Relaxed structures: In5AlAs3Sb3

One point defect at a time was put into In5AlAs3Sb3: In-on-As antisite (site 1 of 3); In vacancy (site 2 of 5). The perfect cell has 24 atoms. Its lattice was held, and the atoms relaxed.

A neutral In-on-As antisite (site 1 of 3) in In5AlAs3Sb3 (Pm), 24-atom cell, spin-polarized, relaxed in r2SCAN:
24
Lattice="0 -8.8452 0 -7.6769 -4.4226 0.0031 0.0043 4.4226 -10.8564" pbc="T T T"
As -3.735 -2.211 -10.77
In -3.856 -6.634 -10.701
In -7.633 -8.876 -8.099
In -7.633 -4.392 -8.099
In -3.873 -2.211 -8.09
In -4.008 -6.634 -7.995
As -6.509 -6.634 -7.234
As -6.386 -2.211 -7.235
Sb -2.548 -4.447 -7.064
Sb -2.548 0.024 -7.064
In -6.532 -6.634 -4.624
In -6.476 -2.211 -4.567
Al -2.446 -4.425 -4.441
Al -2.446 0.002 -4.441
As -1.377 -2.211 -3.761
Sb -5.016 -8.807 -3.695
As -1.365 -6.634 -3.701
Sb -5.016 -4.46 -3.695
In -1.4 -2.211 -1.151
In -1.312 -6.634 -1.022
In -4.995 -8.719 -0.917
In -4.995 -4.549 -0.917
Sb -7.66 -8.8 -0.048
Sb -7.66 -4.468 -0.048

A neutral In-on-As antisite (site 1 of 3) in In5AlAs3Sb3 (Pm), 24-atom cell, spin-polarized, relaxed in PBEsol:
24
Lattice="0 -8.8037 0 -7.6494 -4.4018 0.0059 0.0084 4.4018 -10.817" pbc="T T T"
In -3.855 -6.603 -10.652
As -3.72 -2.201 -10.733
In -7.597 -8.835 -8.074
In -7.597 -4.37 -8.074
In -3.862 -2.201 -8.068
In -3.973 -6.603 -7.945
As -6.474 -6.603 -7.214
As -6.361 -2.201 -7.206
Sb -2.529 -4.416 -7.039
Sb -2.529 0.014 -7.039
In -6.516 -6.603 -4.606
In -6.456 -2.201 -4.549
Al -2.434 -4.406 -4.415
Al -2.434 0.005 -4.415
Sb -5.002 -8.764 -3.687
As -1.356 -6.603 -3.684
Sb -5.002 -4.441 -3.687
As -1.376 -2.201 -3.736
In -1.401 -2.201 -1.129
In -1.311 -6.603 -1.017
In -4.976 -8.683 -0.919
In -4.976 -4.522 -0.919
Sb -7.63 -8.759 -0.048
Sb -7.63 -4.447 -0.048

A neutral In vacancy (site 2 of 5) in In5AlAs3Sb3 (Pm), 24-atom cell, relaxed in r2SCAN:
23
Lattice="0 -8.8452 0 -7.6769 -4.4226 0.0031 0.0043 4.4226 -10.8564" pbc="T T T"
In -3.878 -6.658 -8.256
In -3.878 -2.187 -8.256
In -7.507 -4.423 -8.184
In -7.614 -8.845 -8.133
As -6.356 -6.661 -7.23
As -6.356 -2.184 -7.23
Sb -2.559 -4.423 -7.125
Sb -2.508 0 -7.088
In -6.534 -6.69 -4.532
Al -2.535 -4.423 -4.462
In -6.534 -2.155 -4.532
Al -2.582 0 -4.347
As -1.445 -6.628 -3.694
As -1.445 -2.217 -3.694
Sb -5.08 -4.423 -3.623
Sb -5.166 -8.845 -3.243
In -1.4 -6.536 -0.985
In -1.4 -2.309 -0.985
In -4.931 -4.423 -0.787
Sb -7.25 -8.845 -0.264
Sb -7.675 -4.423 -0.086
As -3.889 -10.951 -0.044
As -3.889 -6.739 -0.044

A neutral In vacancy (site 2 of 5) in In5AlAs3Sb3 (Pm), 24-atom cell, relaxed in PBEsol:
23
Lattice="0 -8.8037 0 -7.6494 -4.4018 0.0059 0.0084 4.4018 -10.817" pbc="T T T"
In -3.866 -6.625 -8.256
In -3.866 -2.179 -8.256
In -7.583 -8.804 -8.114
In -7.479 -4.402 -8.144
As -6.324 -6.635 -7.193
As -6.324 -2.169 -7.193
Sb -2.551 -4.402 -7.112
Sb -2.506 0 -7.074
In -6.497 -6.687 -4.495
In -6.497 -2.117 -4.495
Al -2.526 -4.402 -4.446
Al -2.583 0 -4.325
As -1.433 -6.594 -3.675
As -1.433 -2.21 -3.675
Sb -5.07 -4.402 -3.607
Sb -5.136 -8.804 -3.121
In -1.402 -6.481 -0.972
In -1.402 -2.323 -0.972
In -4.89 -4.402 -0.776
Sb -7.166 -8.804 -0.261
As -3.916 -10.841 -0.085
As -3.916 -6.766 -0.085
Sb -7.644 -4.402 -0.101
